Computed properties of InAl2B2As5 (Imm2)

This crystal was built from InAl2B2Sb5 (Imm2; itself made from GaAl4Sb5 by substitution) by replacing Sb by As.

The geometry is from HSE06 (VASP, 520 eV cutoff) under symmetry constraints. Values from r2SCAN (VASP) and the machine-learned potential PET-MAD-S 1.6 follow a separate relaxation.

Computing times, on virtual CPUs of a shared Intel Xeon server
Method | k-points | One run
HSE06 (VASP) | 3×3×3 | 6.4 min on 8 CPUs
r2SCAN (VASP) | 7×7×7 | 4.7 min on 2 CPUs
PET-MAD-S 1.6 | n/a | under 1 s on 1 CPU
One run is the wall time to compute the 10-atom cell from scratch, at fixed geometry with those k-points, plus any analysis of its bands, orbitals and charges, which differs between methods. Semilocal runs correct the energies, forces and stresses of HSE06 (VASP) for a coarse k-mesh, and a single run's time leaves them out.

The HSE06 k-mesh is coarse, which can put its gap about 0.1 eV off.

data_InAl2B2As5
_symmetry_space_group_name_H-M 'Imm2'
_symmetry_Int_Tables_number 44
_cell_length_a 3.764
_cell_length_b 19.522
_cell_length_c 5.327
_cell_angle_alpha 90
_cell_angle_beta 90
_cell_angle_gamma 90
loop_
_atom_site_label
_atom_site_fract_x
_atom_site_fract_y
_atom_site_fract_z
B1 0 0.2107 0.0155
Al1 0 0.3861 0.0018
In1 0 0 0.0026
As1 0 0.5 0.1779
As2 0 0.1203 0.2233
As3 0 0.288 0.2941

Property | Method and value
Band gap (eV) | HSE06 gives 0.81, r2SCAN gives 0.50
Formation energy (eV/atom) | HSE06 gives −0.188, r2SCAN gives −0.187, PET-MAD-S 1.6 gives −0.180
Volume per atom (Å³) | HSE06 gives 19.57, r2SCAN gives 19.74, PET-MAD-S 1.6 gives 19.68
Bulk modulus (GPa) | PET-MAD-S 1.6 gives 80
Harmonic-mean electron mass (m_e) | r2SCAN gives 0.348

SG4 typically makes a semiconductor's gap 1.2 eV too narrow. SG4 in the program VASP disagrees on the band gap, giving 0.00 eV. PBEsol in the program VASP disagrees on the band gap, giving 0.00 eV.

At 0 K, PET-MAD-S 1.6 finds no imaginary vibration in a supercell of 80 atoms.